Monoclinic SrCu2Se2 from first principles

This crystal was derived from SrAg2Te2 (P-3m1) by relaxing it anew from a structure of space group C2/c, then replacing Te by Se, then replacing Ag by Cu.

Structure relaxed by PBEsol in our DFT code. Also run on that structure: the hybrid HSE06 (our DFT code) and r2SCAN (VASP). Relaxed separately: the machine-learned potential PET-OMat-S.

Computing times, on virtual CPUs of a shared AMD EPYC server
Method | k-points | One run
PBEsol (our DFT code) | 7×7×5 | 2.2 min on 1 CPU
r2SCAN (VASP) | 7×7×5 | not given
DD-r2SCANH (VASP) | 4×4×3 | not given
HSE06 (our DFT code) | 4×4×3 | 86 s on 2 CPUs
PET-OMat-S | n/a | under 1 s on 1 CPU
One run is the wall time to compute the 10-atom cell from scratch, at fixed geometry with those k-points, plus any analysis of its bands, orbitals and charges, which differs between methods. One run of DD-r2SCANH (VASP) leaves out the run for its permittivity. Semilocal runs correct the energies, forces and stresses of HSE06 (our DFT code) for a coarse k-mesh, and a single run's time leaves them out.

The cell's proportions changed by 24% as it relaxed. The HSE06 k-mesh is coarse, which can put its gap about 0.05 eV off.

The crystal is monoclinic (C2/c). Its primitive cell in POSCAR format:
SrCu2Se2
1.0
2.2665 -7.9758 -0.1644
2.2665 7.9758 -0.1644
-0.803 0 6.219
Sr Cu Se
2 4 4
Direct
0.6734 0.3266 0.75
0.3266 0.6734 0.25
0.1289 0.2842 0.6365
0.8711 0.7158 0.3635
0.7158 0.8711 0.8635
0.2842 0.1289 0.1365
0.3058 0.6942 0.75
0.6942 0.3058 0.25
0.0476 0.9524 0.75
0.9524 0.0476 0.25

Property | Method and value
Band gap (eV) | PBEsol gives 0.63, HSE06 gives 1.56, r2SCAN gives 0.94
Formation energy (eV/atom) | PBEsol gives −0.792, PET-OMat-S gives −0.813
Volume per atom (Å³) | PBEsol gives 22.27, PET-OMat-S gives 23.43
Bulk modulus (GPa) | PBEsol gives 52, PET-OMat-S gives 46
Harmonic-mean electron mass (m_e) | PBEsol gives 0.360, HSE06 gives 0.389, r2SCAN gives 0.390
Harmonic-mean hole mass (m_e) | HSE06 gives 0.51
Shear modulus (GPa) | PBEsol gives 16, PET-OMat-S gives 15
Debye temperature from elasticity (K) | PBEsol gives 201, PET-OMat-S gives 197

In PBEsol the gap is indirect; the valence edge is mainly Se p and Cu d; the conduction edge is mainly Sr d and Cu p.

At 0 K, PBEsol finds no imaginary vibration at the zone centre.